Relaxed structures: ScHfIr2

Films of ScHfIr2 with (100) faces were cut to different thicknesses. Each has the bulk's composition, and bare surfaces. Indices refer to the conventional cell of the ordered crystal (I4/mmm). On the cubic axes of the simpler crystal in which Sc and Hf aren't told apart, (100) is of the type {110}. The in-plane lattice was held at the bulk's, and all atoms relaxed.

ScHfIr2 (I4/mmm), relaxed in PBEsol:
{"group": "I4/mmm", "cell": {"a": 4.389, "c": 6.914}, "sites": [["Hf", "2b", 0, 0, 0.5], ["Ir", "4d", 0, 0.5, 0.25], ["Sc", "2a", 0, 0, 0]]}

The (100) surface of ScHfIr2 (I4/mmm), 4.4 Å film, relaxed in r2SCAN:
8
Lattice="6.966 0 0 0 4.416 0 0 0 15.191" pbc="T T F"
Sc 3.483 2.208 6.338
Hf 0 2.208 6.551
Ir 1.621 0 6.676
Ir 5.345 0 6.676
Ir 1.862 2.208 8.515
Ir 5.104 2.208 8.515
Hf 3.483 0 8.64
Sc 0 0 8.853

The (100) surface of ScHfIr2 (I4/mmm), 4.4 Å film, relaxed in PBEsol:
8
Lattice="6.914 0 0 0 4.3887 0 0 0 15.191" pbc="T T F"
Sc 3.457 2.194 6.343
Hf 0 2.194 6.543
Ir 1.616 0 6.687
Ir 5.298 0 6.687
Ir 1.841 2.194 8.504
Ir 5.072 2.194 8.504
Hf 3.457 0 8.648
Sc 0 0 8.848

The (100) surface of ScHfIr2 (I4/mmm), 6.6 Å film, relaxed in r2SCAN:
12
Lattice="6.966 0 0 0 4.416 0 0 0 17.3819" pbc="T T F"
Sc 3.483 2.208 6.293
Hf 0 2.208 6.468
Ir 1.687 0 6.627
Ir 5.279 0 6.627
Sc 0 0 8.691
Hf 3.483 0 8.691
Ir 1.782 2.208 8.691
Ir 5.184 2.208 8.691
Ir 1.687 0 10.755
Ir 5.279 0 10.755
Hf 0 2.208 10.914
Sc 3.483 2.208 11.089

The (100) surface of ScHfIr2 (I4/mmm), 6.6 Å film, relaxed in PBEsol:
12
Lattice="6.914 0 0 0 4.3887 0 0 0 17.3819" pbc="T T F"
Sc 3.457 2.194 6.309
Hf 0 2.194 6.476
Ir 1.68 0 6.639
Ir 5.234 0 6.639
Sc 0 0 8.691
Hf 3.457 0 8.691
Ir 1.763 2.194 8.691
Ir 5.151 2.194 8.691
Ir 1.68 0 10.743
Ir 5.234 0 10.743
Hf 0 2.194 10.906
Sc 3.457 2.194 11.073

The (100) surface of ScHfIr2 (I4/mmm), 8.8 Å film, relaxed in r2SCAN:
16
Lattice="6.966 0 0 0 4.416 0 0 0 19.5729" pbc="T T F"
Sc 3.483 2.208 6.233
Hf 0 2.208 6.413
Ir 1.675 0 6.627
Ir 5.291 0 6.627
Hf 3.483 0 8.596
Sc 0 0 8.685
Ir 1.75 2.208 8.664
Ir 5.216 2.208 8.664
Ir 1.733 0 10.909
Ir 5.233 0 10.909
Sc 3.483 2.208 10.888
Hf 0 2.208 10.976
Ir 1.808 2.208 12.946
Ir 5.158 2.208 12.946
Hf 3.483 0 13.16
Sc 0 0 13.34

The (100) surface of ScHfIr2 (I4/mmm), 8.8 Å film, relaxed in PBEsol:
16
Lattice="6.914 0 0 0 4.3887 0 0 0 19.5729" pbc="T T F"
Sc 3.457 2.194 6.259
Hf 0 2.194 6.429
Ir 1.666 0 6.646
Ir 5.248 0 6.646
Hf 3.457 0 8.612
Sc 0 0 8.693
Ir 1.735 2.194 8.668
Ir 5.179 2.194 8.668
Ir 1.722 0 10.905
Ir 5.192 0 10.905
Sc 3.457 2.194 10.879
Hf 0 2.194 10.96
Ir 1.791 2.194 12.927
Ir 5.123 2.194 12.927
Hf 3.457 0 13.144
Sc 0 0 13.314
